Relaxed structures: MnCoGa

Films of MnCoGa with (110) faces were cut to different thicknesses. Each has the bulk's composition, and bare surfaces. The in-plane lattice was held at the bulk's, and all atoms relaxed.

The (110) surface of MnCoGa (I4mm), 4.2 Å film, spin-polarized, relaxed in PBEsol:
6
Lattice="4.1846 0 0 -2.0923 4.1404 0 0 0 15.0853" pbc="T T F"
Ga 2.092 2.653 6.256
Mn 0 4.114 6.507
Co 0 1.363 6.708
Co 2.092 1.363 8.378
Mn 2.092 4.114 8.578
Ga 0 2.653 8.829

The (110) surface of MnCoGa (I4mm), 4.2 Å film, spin-polarized, relaxed in r2SCAN:
6
Lattice="4.3083 0 0 -2.1542 4.1375 0 0 0 15.0853" pbc="T T F"
Ga 2.154 2.653 6.231
Mn 0 4.099 6.422
Co 0 1.373 6.69
Co 2.154 1.373 8.395
Mn 2.154 4.099 8.663
Ga 0 2.653 8.854

The (110) surface of MnCoGa (I4mm), 6.3 Å film, spin-polarized, relaxed in PBEsol:
9
Lattice="4.1846 0 0 -2.0923 4.1404 0 0 0 17.1707" pbc="T T F"
Ga 2.092 2.644 6.296
Mn 2.092 0.021 6.476
Co 0 1.327 6.68
Mn 0 0.004 8.585
Co 2.092 1.272 8.585
Ga 0 2.709 8.585
Co 0 1.327 10.491
Mn 2.092 0.021 10.695
Ga 2.092 2.644 10.874

The (110) surface of MnCoGa (I4mm), 6.3 Å film, spin-polarized, relaxed in r2SCAN (doubtful):
9
Lattice="4.3083 0 0 -2.1542 4.1375 0 0 0 17.1707" pbc="T T F"
Ga 2.154 2.648 6.297
Mn 2.154 0.013 6.382
Co 0 1.36 6.54
Co 2.154 1.292 8.585
Ga 0 2.644 8.585
Mn 2.154 4.121 8.585
Co 0 1.36 10.631
Mn 2.154 0.013 10.788
Ga 2.154 2.648 10.874

The (110) surface of MnCoGa (I4mm), 8.3 Å film, spin-polarized, relaxed in PBEsol:
12
Lattice="4.1846 0 0 -2.0923 4.1404 0 0 0 19.256" pbc="T T F"
Ga 2.092 2.644 6.26
Mn 2.092 0.02 6.467
Co 0 1.349 6.672
Mn 2.092 4.137 8.545
Co 2.092 1.288 8.594
Ga 0 2.681 8.601
Co 0 1.288 10.662
Ga 2.092 2.681 10.655
Mn 0 4.137 10.711
Co 2.092 1.349 12.584
Mn 0 0.02 12.789
Ga 0 2.644 12.996

The (110) surface of MnCoGa (I4mm), 8.3 Å film, spin-polarized, relaxed in r2SCAN:
12
Lattice="4.3083 0 0 -2.1542 4.1375 0 0 0 19.256" pbc="T T F"
Ga 2.154 2.658 6.247
Mn 2.154 0.023 6.342
Co 0 1.378 6.53
Co 2.154 1.297 8.528
Mn 2.154 4.123 8.532
Ga 0 2.631 8.59
Co 0 1.297 10.728
Ga 2.154 2.631 10.666
Mn 0 4.123 10.724
Co 2.154 1.378 12.726
Mn 0 0.023 12.914
Ga 0 2.658 13.009

The (110) surface of MnCoGa (I4mm), 10.4 Å film, spin-polarized, relaxed in PBEsol:
15
Lattice="4.1846 0 0 -2.0923 4.1404 0 0 0 21.3413" pbc="T T F"
Ga 2.092 2.648 6.236
Mn 2.092 0.027 6.437
Co 0 1.345 6.651
Mn 2.092 4.135 8.533
Co 2.092 1.301 8.59
Ga 0 2.68 8.574
Mn 2.092 0.006 10.671
Co 0 1.295 10.671
Ga 2.092 2.656 10.671
Co 2.092 1.301 12.751
Ga 0 2.68 12.767
Mn 2.092 4.135 12.808
Co 0 1.345 14.69
Mn 2.092 0.027 14.904
Ga 2.092 2.648 15.106

The (110) surface of MnCoGa (I4mm), 10.4 Å film, spin-polarized, relaxed in r2SCAN:
15
Lattice="4.3083 0 0 -2.1542 4.1375 0 0 0 21.3413" pbc="T T F"
Ga 2.154 2.663 6.213
Mn 2.154 0.03 6.313
Co 0 1.38 6.498
Co 2.154 1.309 8.512
Ga 0 2.639 8.542
Mn 2.154 4.124 8.505
Co 0 1.304 10.671
Ga 2.154 2.618 10.671
Mn 0 4.135 10.671
Co 2.154 1.309 12.83
Ga 0 2.639 12.799
Mn 2.154 4.124 12.836
Co 0 1.38 14.843
Mn 2.154 0.03 15.028
Ga 2.154 2.663 15.128
